Relaxed structures: ZrO2

Biaxial strain was applied to ZrO2 in the (001) plane. Positive strain is tensile. The atoms and the rest of the lattice relaxed, so that the only stress is the imposed one.

ZrO2 (P21/c), -1.5% biaxial strain in the (001) plane, relaxed in PBEsol (Quantum ESPRESSO):
{"group": "P2_1/c", "cell": {"a": 5.051, "b": 5.134, "c": 5.371, "beta": 99.1}, "sites": [["O", "4e", 0.0671, 0.1723, 0.8503], ["O", "4e", 0.4457, 0.7427, 0.9776], ["Zr", "4e", 0.2781, 0.0432, 0.2101]]}

ZrO2 (P21/c), -3% biaxial strain in the (001) plane, relaxed in PBEsol (Quantum ESPRESSO):
{"group": "P2_1/c", "cell": {"a": 4.974, "b": 5.056, "c": 5.451, "beta": 98.65}, "sites": [["O", "4e", 0.0559, 0.1944, 0.8699], ["O", "4e", 0.446, 0.7448, 0.9732], ["Zr", "4e", 0.2771, 0.0429, 0.212]]}

ZrO2 (P21/c), -4.5% biaxial strain in the (001) plane, relaxed in PBEsol (Quantum ESPRESSO):
{"group": "P2_1/c", "cell": {"a": 4.897, "b": 4.978, "c": 5.51, "beta": 98.11}, "sites": [["O", "4e", 0.0474, 0.21, 0.8843], ["O", "4e", 0.4471, 0.7465, 0.9694], ["Zr", "4e", 0.2751, 0.0417, 0.2138]]}

ZrO2 (P21/c), -4.5% biaxial strain in the (001) plane, other dimensions held, relaxed in PBEsol (Quantum ESPRESSO):
{"group": "P2_1/c", "cell": {"a": 4.897, "b": 4.978, "c": 5.289, "beta": 99.18}, "sites": [["O", "4e", 0.0897, 0.1311, 0.8198], ["O", "4e", 0.4366, 0.7379, 0.9861], ["Zr", "4e", 0.2812, 0.0422, 0.2091]]}
